Relaxed structures: WPdSi

Biaxial strain was applied to WPdSi in the (001) plane. Positive strain is tensile. Indices refer to the conventional cell of the ordered crystal (Pnma). The atoms and the rest of the lattice relaxed, so that the only stress is the imposed one.

WPdSi (Pnma), -1% biaxial strain in the (001) plane, relaxed in PBE (VASP):
{"group": "Pnma", "cell": {"a": 6.454, "b": 3.603, "c": 7.545}, "sites": [["Pd", "4c", 0.1465, 0.25, 0.43], ["Si", "4c", 0.2241, 0.75, 0.6372], ["W", "4c", 0.0231, 0.25, 0.86]]}

WPdSi (Pnma), +1% biaxial strain in the (001) plane, relaxed in PBE (VASP):
{"group": "Pnma", "cell": {"a": 6.585, "b": 3.675, "c": 7.39}, "sites": [["Pd", "4c", 0.1461, 0.25, 0.4326], ["Si", "4c", 0.2241, 0.75, 0.6361], ["W", "4c", 0.0245, 0.25, 0.8621]]}

WPdSi (Pnma), +2% biaxial strain in the (001) plane, relaxed in PBE (VASP):
{"group": "Pnma", "cell": {"a": 6.65, "b": 3.712, "c": 7.319}, "sites": [["Pd", "4c", 0.1461, 0.25, 0.4342], ["Si", "4c", 0.224, 0.75, 0.6357], ["W", "4c", 0.025, 0.25, 0.8632]]}

WPdSi (Pnma), +2% biaxial strain in the (001) plane, other dimensions held, relaxed in PBE (VASP):
{"group": "Pnma", "cell": {"a": 6.65, "b": 3.712, "c": 7.465}, "sites": [["Pd", "4c", 0.1458, 0.25, 0.431], ["Si", "4c", 0.2232, 0.75, 0.6359], ["W", "4c", 0.0241, 0.25, 0.8669]]}
